Relaxed structures: HfMoSn2Se8

Sheets with different numbers of layers were taken from layered HfMoSn2Se8, stacked as in the bulk. Each sheet stands free in vacuum, and its atoms and in-plane lattice relaxed.

HfMoSn2Se8 (C2/m), spin-polarized, not the ground state, relaxed in rVV10:
{"group": "C2/m", "cell": {"a": 11.887, "b": 7.541, "c": 9.082, "beta": 130.58}, "sites": [["Hf", "2c", 0, 0, 0.5], ["Mo", "2d", 0, 0.5, 0.5], ["Se", "4i", 0.0202, 0, 0.8133], ["Se", "4i", 0.0253, 0.5, 0.8068], ["Se", "8j", 0.207, 0.2597, 0.6544], ["Sn", "4e", 0.25, 0.25, 0]]}

A sheet of HfMoSn2Se8 (C2/m), 1 layer, spin-polarized, not the ground state, relaxed in r2SCAN+rVV10:
12
Lattice="7.359 0 0 -3.6795 6.6662 0 0 0 16.2434" pbc="T T F"
Se 0 1.166 6.517
Se 3.679 1.189 6.611
Se -1.895 4.389 6.576
Se 1.895 4.389 6.576
Hf 0 3.319 8.122
Mo 3.679 3.319 8.122
Sn -1.84 6.652 8.122
Sn 1.84 6.652 8.122
Se 3.679 5.448 9.633
Se 1.895 2.249 9.668
Se 5.464 2.249 9.668
Se 0 5.472 9.727

A sheet of HfMoSn2Se8 (C2/m), 1 layer, spin-polarized, not the ground state, relaxed in rVV10:
12
Lattice="7.4277 0 0 -3.7138 6.8494 0 0 0 16.2434" pbc="T T F"
Se 0 1.27 6.468
Se 3.714 1.307 6.578
Se -1.923 4.492 6.553
Se 1.923 4.492 6.553
Hf 0 3.41 8.122
Mo 3.714 3.41 8.122
Sn -1.857 6.835 8.122
Sn 1.857 6.835 8.122
Se 1.923 2.328 9.691
Se 5.504 2.328 9.691
Se 3.714 5.513 9.665
Se 0 5.551 9.775

A sheet of HfMoSn2Se8 (C2/m), 2 layers, spin-polarized, not the ground state, relaxed in r2SCAN+rVV10:
24
Lattice="7.4192 0 0 -3.7096 6.6665 0 0 0 22.1873" pbc="T T F"
Se 0 1.1 6.466
Se -1.941 4.313 6.515
Se 1.941 4.313 6.515
Se 3.71 1.144 6.575
Hf 0 3.299 7.997
Sn -1.853 6.569 8.033
Sn 1.853 6.569 8.033
Mo 3.71 3.231 8.167
Se 1.887 2.198 9.59
Se 5.532 2.198 9.59
Se 0 5.416 9.645
Se 3.71 5.401 9.58
Se 3.71 1.193 12.543
Se 0 1.209 12.607
Se -1.823 4.412 12.597
Se 1.823 4.412 12.597
Mo 0 3.378 14.02
Sn 1.856 0.04 14.154
Sn 5.563 0.04 14.154
Hf 3.71 3.311 14.19
Se 0 5.466 15.613
Se 1.769 2.296 15.672
Se 5.651 2.296 15.672
Se 3.71 5.51 15.721

A sheet of HfMoSn2Se8 (C2/m), 2 layers, spin-polarized, not the ground state, relaxed in rVV10 (doubtful: the cells may differ in a second way, such as a distortion that only some of them made, so their differences needn't come from the stated change):
24
Lattice="7.5688 0 0 -3.7844 6.856 0 0 0 22.1873" pbc="T T F"
Se 0 1.303 6.483
Se -2.018 4.454 6.544
Se 2.018 4.454 6.544
Se 3.784 1.41 6.596
Hf 0 3.532 8.001
Sn -1.868 6.803 7.98
Sn 1.868 6.803 7.98
Mo 3.784 3.37 8.388
Se 3.784 5.556 9.611
Se 1.938 2.35 9.666
Se 5.631 2.35 9.666
Se 0 5.59 9.712
Se 3.784 1.208 12.475
Se -1.846 4.447 12.521
Se 1.846 4.447 12.521
Se 0 1.241 12.576
Mo 0 3.428 13.8
Hf 3.784 3.266 14.186
Sn -1.868 6.851 14.207
Sn 1.868 6.851 14.207
Se 1.767 2.344 15.643
Se 5.802 2.344 15.643
Se 0 5.387 15.591
Se 3.784 5.495 15.704
